Computed properties of MoWIr2Rh6Ni6 (I-42m)

This crystal was modelled from MoIrCo3Ni3 (P-4m2; itself made from IrCo3 by substitution) by replacing Co by Rh, then replacing 50% of the Mo by W in an ordered pattern.

How was it computed?
We optimised the atoms and lattice with plane-wave r2SCAN in our DFT code, keeping the symmetry. For comparison we relaxed it with PBEsol (our DFT code) and the machine-learned potential MACE-MPA-0.

Computing times, on virtual CPUs of a shared AMD EPYC server
Method | k-points | One run
r2SCAN (our DFT code) | 7×7×7 | 2 min on 4 CPUs
r2SCAN (VASP) | 7×7×7 | not given
PBEsol (our DFT code) | 7×7×7 | 2.5 min on 2 CPUs
MS-PBEl (VASP) | 7×7×7 | not given
r2SCAN+rVV10 (our DFT code) | 7×7×7 | 2.5 min on 2 CPUs
HSE06 (our DFT code) | 7×7×7 | 10 min on 16 CPUs
MACE-MPA-0 | n/a | under 1 s on 1 CPU
PBEsol+DMFT (w2dynamics) | 8×8×8 | not given
One run is the wall time to compute the 16-atom cell from scratch, at fixed geometry with those k-points, plus any analysis of its bands, orbitals and charges, which differs between methods. DMFT's k-points and times are for primitive cells, which can have fewer atoms, and one run covers its bands and all the iterations of its loop.

r2SCAN tends to overstate a metal's moments. The density of states is a broadened average over interpolated bands, and can be 20% or more from the value at the Fermi level itself. The spins were started parallel, and another order may lie lower.

Where are the atoms?
The crystal is tetragonal, I-42m (No. 121), with a = 5.243 Å, c = 15.058 Å. Its sites are Rh 8i (0.250, 0.250, 0.1259), 4c (0, 1/2, 0); Ni 8i (0.250, 0.250, 0.3736), 4d (0, 1/2, 1/4); W 2a (0, 0, 0); Mo 2b (0, 0, 1/2); Ir 4e (0, 0, 0.2500).

What does the calculation predict?
Property | Method and value
Formation energy (eV/atom) | r2SCAN gives −0.007, PBEsol gives −0.018, MACE-MPA-0 gives −0.030
Spin moment per atom (μB) | r2SCAN gives 0.44, PBEsol gives 0.10
Volume per atom (Å³) | r2SCAN gives 12.94, PBEsol gives 12.71, MACE-MPA-0 gives 13.30
Bulk modulus (GPa) | MACE-MPA-0 gives 257
Density of states within 0.4 eV of E_F (states/eV per atom) | r2SCAN gives 1.05, PBEsol gives 1.38

It has no band gap in r2SCAN, and the states at the Fermi level are mainly Ni d and Rh d. Dynamical mean-field theory (PBEsol+DMFT in w2dynamics; U = 3.2 eV and J = 0.53 eV on Mo d; U = 8.5 eV and J = 0.93 eV on Ni d; U = 4.5 eV and J = 0.67 eV on Rh d) describes the paramagnet at 600 K. Such results depend on U and J. The paramagnet is a Fermi liquid. It has a mass enhancement of 1.3 and no large unscreened d moment.

What is known of its stability?
At 0 K, MACE-MPA-0 finds no imaginary vibration in a supercell of 64 atoms. Its r2SCAN energy of mixing from MoIrRh3Ni3 and WIrRh3Ni3 in the P-4m2 structure is −10 meV/atom.